Ta7NbC2N2 (Pm)

Ta7NbC2N2 was built from Nb4CN (P21/m; itself made from Nb2N by substitution) by replacing 87.5% of the Nb by Ta in an ordered pattern.

How was it computed?
r2SCAN: meta-GGA DFT (our DFT code), gave the structure
PET-OMat-S: machine-learned potential, relaxed for itself

Computing times, on virtual CPUs of a shared Intel Xeon (Granite Rapids) server
Method | k-points | One run
r2SCAN (our DFT code) | 6×10×3 | 4.9 min on 1 CPU
r2SCAN (GPAW) | 6×10×3 | not given
MS2 (VASP) | 6×10×3 | not given
PET-OMat-S | n/a | under 1 s on 1 CPU
One run is the wall time to compute the 12-atom cell from scratch, at fixed geometry with those k-points, plus any analysis of its bands, orbitals and charges, which differs between methods.

The formation energy's elemental references include diamond-cubic C. The density of states is a broadened average over interpolated bands, and can be 20% or more from the value at the Fermi level itself.

Where are the atoms?
The crystal is monoclinic (Pm). Its primitive cell in extended XYZ format, in Å:
12
Lattice="4.8993 0 -0.0082 0 3.1003 0 -0.0181 0 10.7611" pbc="T T T"
C 2.437 0.775 6.73
C 2.442 2.325 4.024
N 2.447 2.325 9.388
N 2.453 0.775 1.365
Ta 3.677 0.775 8.524
Ta 1.192 2.325 7.63
Ta 3.678 2.325 5.828
Ta 1.204 0.775 4.926
Ta 3.693 0.775 3.13
Ta 1.203 2.325 2.224
Ta 3.671 2.325 0.442
Nb 1.191 0.775 10.306

What does the calculation predict?
Property | Method and value
Formation energy (eV/atom) | r2SCAN gives −0.834, PET-OMat-S gives −0.744
Volume per atom (Å³) | r2SCAN gives 13.62, PET-OMat-S gives 13.78
Bulk modulus (GPa) | PET-OMat-S gives 243
Density of states within 0.4 eV of E_F (states/eV per atom) | r2SCAN gives 0.36

It has no band gap in r2SCAN, and the states at the Fermi level are mainly Ta d.

What is known of its stability?
At 0 K, PET-OMat-S finds no imaginary vibration in a supercell of 48 atoms. Its r2SCAN energy of mixing from Nb4CN and Ta4CN in the P21/m structure is −10 meV/atom.